Relaxed structures: Pd7GaAs2Te2

In Pd7GaAs2Te2, one Te atom in 4 was replaced by Se or I. All runs used one cell of 24 atoms, in which the atoms and the lattice relaxed.

Pd7GaAs2Te2 (I4/mmm), relaxed in r2SCAN (our DFT code):
{"group": "I4/mmm", "cell": {"a": 3.927, "c": 29.217}, "sites": [["As", "4e", 0, 0, 0.1169], ["Ga", "2b", 0, 0, 0.5], ["Pd", "2a", 0, 0, 0], ["Pd", "4e", 0, 0, 0.2005], ["Pd", "8g", 0, 0.5, 0.067], ["Te", "4e", 0, 0, 0.2928]]}

Pd7GaAs2Te2 (I4/mmm), relaxed in PBEsol (our DFT code):
{"group": "I4/mmm", "cell": {"a": 3.889, "c": 29.091}, "sites": [["As", "4e", 0, 0, 0.1174], ["Ga", "2b", 0, 0, 0.5], ["Pd", "2a", 0, 0, 0], ["Pd", "4e", 0, 0, 0.2006], ["Pd", "8g", 0, 0.5, 0.0671], ["Te", "4e", 0, 0, 0.2925]]}

Pd7GaAs2Te2 (started in I4/mmm), relaxed in r2SCAN-L (VASP):
{"group": "Fmmm", "cell": {"a": 5.589, "b": 5.59, "c": 29.407}, "sites": [["As", "8i", 0, 0, 0.1172], ["Ga", "4b", 0, 0, 0.5], ["Pd", "4a", 0, 0, 0], ["Pd", "8i", 0, 0, 0.2008], ["Pd", "16j", 0.25, 0.25, 0.0669], ["Te", "8i", 0, 0, 0.2929]]}

Pd7GaAs2Te2 (I4/mmm), relaxed in HSE06 (our DFT code):
{"group": "I4/mmm", "cell": {"a": 3.913, "c": 29.16}, "sites": [["As", "4e", 0, 0, 0.1173], ["Ga", "2b", 0, 0, 0.5], ["Pd", "2a", 0, 0, 0], ["Pd", "4e", 0, 0, 0.2007], ["Pd", "8g", 0, 0.5, 0.0679], ["Te", "4e", 0, 0, 0.2922]]}

Se substituting for Te in Pd7GaAs2Te2 (I4/mmm), 1 in 4, relaxed in r2SCAN (our DFT code):
24
Lattice="-3.9048 3.9048 0 -3.9047 -3.9047 0 1.9523 1.9523 14.5882" pbc="T T T"
Pd -3.905 0 0.007
Pd 0 0 0
Pd -3.905 -1.958 1.972
Pd -5.863 0 1.972
Pd -1.947 0 1.972
Pd -3.905 1.958 1.972
As -3.905 0 3.42
As 0 0 3.465
Pd -3.905 0 5.841
Pd 0 0 5.912
Te -1.952 1.952 6.049
Te -1.952 -1.952 6.05
Te -3.905 0 8.526
Se 0 0 8.503
Pd -1.952 -1.952 8.721
Pd -1.952 1.952 8.721
As -1.952 1.952 11.15
As -1.952 -1.952 11.15
Pd -1.952 0.001 12.62
Pd -3.904 1.952 12.62
Pd -0.001 1.952 12.62
Pd -1.952 3.904 12.62
Ga 0 0 14.586
Ga 0 3.905 14.586

Se substituting for Te in Pd7GaAs2Te2 (I4/mmm), 1 in 4, relaxed in PBEsol (our DFT code):
24
Lattice="-3.8675 3.8675 0 -3.8674 -3.8674 0 1.9337 1.9337 14.5236" pbc="T T T"
Pd -3.867 0 0.008
Pd 0 0 0
Ga -1.934 1.934 -0.001
Pd -3.867 -1.939 1.967
Pd -5.807 0 1.967
Pd -1.928 0 1.967
Pd -3.868 1.939 1.967
As -3.867 0 3.42
As 0 0 3.463
Pd -3.867 0 5.822
Pd 0 0 5.89
Te -1.934 -1.934 6.029
Te -1.934 1.934 6.029
Te -3.867 0 8.483
Se 0 0 8.451
Pd -1.934 -1.934 8.678
Pd -1.934 1.934 8.678
As -1.934 -1.934 11.086
As -1.934 1.934 11.085
Pd -1.934 0.001 12.562
Pd -3.867 1.934 12.562
Pd 0 1.934 12.562
Pd -1.934 3.867 12.562
Ga 0 0 14.521

Se substituting for Te in Pd7GaAs2Te2 (I4/mmm), 1 in 4, relaxed in r2SCAN-L (VASP):
24
Lattice="-3.9305 3.9305 0 -3.9298 -3.9298 0 1.9649 1.9649 14.6858" pbc="T T T"
Pd -3.93 0 0.007
Pd 0 0 0
Pd -3.93 -1.97 1.984
Pd -5.901 0.001 1.984
Pd -1.96 0 1.984
Pd -3.931 1.971 1.984
As -3.93 0 3.452
As 0 0 3.494
Pd -3.93 0 5.891
Pd 0 0 5.959
Te -1.965 -1.965 6.087
Te -1.965 1.965 6.086
Te -3.93 0 8.589
Se 0 0 8.562
Pd -1.965 -1.965 8.772
Pd -1.965 1.965 8.771
As -1.965 -1.965 11.218
As -1.965 1.965 11.217
Pd -1.965 0.001 12.706
Pd -3.93 1.965 12.706
Pd -0.001 1.965 12.706
Pd -1.965 3.93 12.706
Ga 0 0 14.682
Ga 0 3.93 14.684

Se substituting for Te in Pd7GaAs2Te2 (I4/mmm), 1 in 4, relaxed in HSE06 (our DFT code):
24
Lattice="-3.8922 3.8922 0 -3.8921 -3.8921 0 1.9461 1.9461 14.5551" pbc="T T T"
Pd -3.892 0 0.009
Pd 0 0 0
Pd -3.892 -1.952 1.996
Pd -5.844 0 1.996
Pd -1.94 0 1.996
Pd -3.892 1.952 1.996
As -3.892 0 3.422
As 0 0 3.47
Pd -3.892 0 5.835
Pd 0 0 5.908
Te -1.946 -1.946 6.047
Te -1.946 1.946 6.047
Te -3.892 0 8.489
Se 0 0 8.467
Pd -1.946 -1.946 8.692
Pd -1.946 1.946 8.691
As -1.946 -1.946 11.115
As -1.946 1.946 11.115
Pd -1.946 0.001 12.566
Pd -3.892 1.946 12.566
Pd -0.001 1.946 12.566
Pd -1.946 3.892 12.566
Ga 0 0 14.552
Ga 0 3.892 14.554

I substituting for Te in Pd7GaAs2Te2 (I4/mmm), 1 in 4, relaxed in r2SCAN (our DFT code) (doubtful: two programs disagree under PBEsol):
24
Lattice="-3.9443 3.9443 0 -3.944 -3.944 0 1.972 1.972 14.5737" pbc="T T T"
Ga -1.972 -1.972 0.003
Pd -3.944 0 0.004
Pd 0 0 -0.001
Ga -1.972 1.972 0.005
Pd -3.944 -1.972 1.946
Pd -5.916 0 1.946
Pd -1.972 0 1.946
Pd -3.944 1.972 1.946
As -3.944 0 3.393
As 0 0 3.398
Pd -3.944 0 5.812
Pd 0 0 5.806
Te -1.972 -1.972 6.01
Te -1.972 1.972 6.009
Te -3.944 0 8.51
I 0 0 8.634
Pd -1.972 -1.972 8.739
Pd -1.972 1.972 8.737
As -1.972 -1.972 11.186
As -1.972 1.972 11.183
Pd -1.973 0.001 12.632
Pd -3.943 1.972 12.632
Pd -0.001 1.973 12.632
Pd -1.972 3.943 12.632

I substituting for Te in Pd7GaAs2Te2 (I4/mmm), 1 in 4, relaxed in PBEsol (our DFT code) (doubtful: two programs disagree under PBEsol):
24
Lattice="-3.9035 3.9035 0 -3.9034 -3.9034 0 1.9517 1.9517 14.5128" pbc="T T T"
Ga -1.952 -1.952 0.002
Pd -3.903 0 0.005
Pd 0 0 0
Ga -1.952 1.952 0.004
Pd -3.903 -1.953 1.943
Pd -5.856 0 1.943
Pd -1.951 0 1.943
Pd -3.904 1.953 1.943
As -3.903 0 3.394
As 0 0 3.405
Pd -3.903 0 5.793
Pd 0 0 5.801
Te -1.952 -1.952 5.999
Te -1.952 1.952 5.996
Te -3.903 0 8.461
I 0 0 8.572
Pd -1.952 -1.952 8.696
Pd -1.952 1.952 8.694
As -1.952 -1.952 11.121
As -1.952 1.952 11.118
Pd -1.952 0.001 12.574
Pd -3.903 1.951 12.574
Pd -0.001 1.952 12.574
Pd -1.951 3.903 12.574

I substituting for Te in Pd7GaAs2Te2 (I4/mmm), 1 in 4, relaxed in r2SCAN-L (VASP):
24
Lattice="-3.9702 3.9702 0 -3.9695 -3.9695 0 1.9847 1.9847 14.6692" pbc="T T T"
Ga -1.985 -1.985 0.004
Pd -3.97 0 0.003
Ga -1.985 1.985 0.012
Pd -3.969 -1.984 1.956
Pd -5.955 0.001 1.956
Pd -1.985 0 1.956
Pd -3.97 1.985 1.956
As -3.97 0 3.423
As 0 0 3.426
Pd -3.97 0 5.86
Pd 0 0 5.851
Te -1.985 -1.985 6.047
Te -1.985 1.985 6.045
Te -3.97 0 8.571
I 0 0 8.694
Pd -1.985 -1.985 8.787
Pd -1.985 1.985 8.785
As -1.985 1.985 11.248
As -1.985 -1.985 11.251
Pd -1.986 0.001 12.716
Pd -3.969 1.985 12.716
Pd -0.001 1.986 12.716
Pd -1.985 3.969 12.716
Pd 1.985 1.985 14.668

I substituting for Te in Pd7GaAs2Te2 (I4/mmm), 1 in 4, relaxed in HSE06 (our DFT code):
24
Lattice="-3.9306 3.9306 0 -3.9304 -3.9304 0 1.9652 1.9652 14.5224" pbc="T T T"
Ga -1.965 -1.965 0.004
Pd -3.93 0 0.007
Pd 0 0 0
Ga -1.965 1.965 0.006
Pd -3.93 -1.966 1.973
Pd -5.897 0 1.973
Pd -1.964 0 1.973
Pd -3.931 1.967 1.973
As -3.93 0 3.399
As 0 0 3.409
Pd -3.93 0 5.805
Pd 0 0 5.808
Te -1.965 -1.965 5.994
Te -1.965 1.965 5.993
Te -3.93 0 8.469
I 0 0 8.577
Pd -1.965 -1.965 8.692
Pd -1.965 1.965 8.69
As -1.965 -1.965 11.129
As -1.965 1.965 11.126
Pd -1.966 0.001 12.556
Pd -3.93 1.965 12.556
Pd -0.001 1.966 12.556
Pd -1.965 3.93 12.556
